Orthorhombic NiPtAuCu from first principles

NiPtAuCu was built from CoPtAuCu (Pmm2; itself made from NiPt by substitution) by replacing Co by Ni.

The geometry is from PBE (420 eV cutoff) under symmetry constraints. Values from the machine-learned potential PET-OMat-S follow a separate relaxation.

Computing times, on virtual CPUs of a shared Intel Xeon (Granite Rapids) server
Method | k-points | One run
PBE | 14×11×7 | 82 s on 4 CPUs
PET-OMat-S | n/a | under 1 s on 1 CPU
One run is the wall time to compute the 4-atom cell from scratch, at fixed geometry with those k-points, plus any analysis of its bands, orbitals and charges, which differs between methods.

The density of states is a broadened average over interpolated bands, and can be 20% or more from the value at the Fermi level itself. In a related crystal, the spin moment per atom still moved on a denser k-mesh. The Fermi velocity is from interpolated bands, which at times puts it 10 to 20% too low. Bulk NiPtAuCu was computed with parallel spins. At its relaxed geometry under PBE, the lower of two antiparallel starts ends within 15 meV per magnetic atom, so the true order is left open.

{"space_group": "Pmm2 (No. 25)", "abc_angstrom": [2.804, 3.573, 5.667], "angles": [90, 90, 90], "sites": [["Ni", "1d", 0.5, 0.5, 0.2672], ["Cu", "1d", 0.5, 0.5, 0.7394], ["Pt", "1a", 0, 0, 0.494], ["Au", "1a", 0, 0, 0.9994]]}

At 0 K, PET-OMat-S finds no imaginary vibration in a supercell of 64 atoms.

Property | PBE | PET-OMat-S
Formation energy (eV/atom) | −0.038 | −0.052
Spin moment per atom (μB) | 0.21 | n/a
Volume per atom (Å³) | 14.19 | 14.08
Bulk modulus (GPa) | n/a | 172
Density of states at E_F (states/eV per atom) | 1.03 | n/a
Mean Fermi velocity (10⁵ m/s) | 2.6 | n/a

It has no band gap in PBE, and the states at the Fermi level are mainly Ni d and Pt d.

A sample of this composition has been made, with a cell that fits Fm-3m (Freudenberger et al., 2017).